Computed properties of SnAl2C (R-3m)

This crystal was modelled from GaAl2C (R-3m) by replacing Ga by Sn.

We optimised the atoms and lattice with plane-wave r2SCAN in our DFT code, keeping the symmetry. We then ran RPA@r2SCAN (VASP) on the result. For comparison we relaxed it with PBEsol (our DFT code) and the machine-learned potential MACE-MPA-0.

Computing times, on virtual CPUs of a shared AMD EPYC server
Method | k-points | One run
r2SCAN (our DFT code) | 14×14×14 | 48 s on 1 CPU
r2SCAN (VASP) | 14×14×14 | not given
PBEsol (our DFT code) | 14×14×14 | 35 s on 1 CPU
MS2 (VASP) | 14×14×14 | not given
HSE06 (our DFT code) | 11×11×11 | 45 s on 6 CPUs
HISS (our DFT code) | 11×11×11 | 46 s on 6 CPUs
RPA@r2SCAN (VASP) | n/a | not given
MACE-MPA-0 | n/a | under 1 s on 1 CPU
One run is the wall time to compute the 4-atom cell from scratch, at fixed geometry with those k-points, plus any analysis of its bands, orbitals and charges, which differs between methods. The RPA's time for a cell covers about twenty starts of its program, on the primitive cell and several k-meshes, which count as one run.

A machine-learned potential finds that this structure, once disturbed, distorts and gains at least 7 meV per atom. The formation energy's elemental references include diamond-cubic C. The RPA's numerical error is about 5 meV per atom in a crystal with a clear gap and 15 in one without, or at times three times that, so it doesn't resolve smaller differences. The Fermi velocity is from interpolated bands, which at times puts it 10 to 20% too low. The density of states is a broadened average over interpolated bands, and can be 20% or more from the value at the Fermi level itself.

The crystal is trigonal (R-3m). Its primitive cell in extended XYZ format, in Å:
4
Lattice="-3.191 0 0 1.5955 -2.7635 0 1.5955 0.9212 7.3249" pbc="T T T"
C 1.596 -0.921 3.662
Al 0 0 2.653
Al 0 -1.842 4.672
Sn 0 0 0

Property | r2SCAN | PBEsol | RPA@r2SCAN | MACE-MPA-0
Formation energy (eV/atom) | 0.015 | 0.032 | −0.054 | −0.005
Volume per atom (Å³) | 16.15 | 16.02 | n/a | 16.20
Bulk modulus (GPa) | n/a | 104 | n/a | 82
Density of states at E_F (states/eV per atom) | 0.24 | 0.26 | n/a | n/a
Shear modulus (GPa) | n/a | 44 | n/a | 29
Highest phonon at Γ (cm⁻¹) | n/a | 555 | n/a | 439
Mean Fermi velocity (10⁵ m/s) | 10.4 | 10.1 | n/a | n/a

It has no band gap in r2SCAN. It has none in HSE06 or HISS either.

At 0 K, PBEsol finds no imaginary vibration at the zone centre.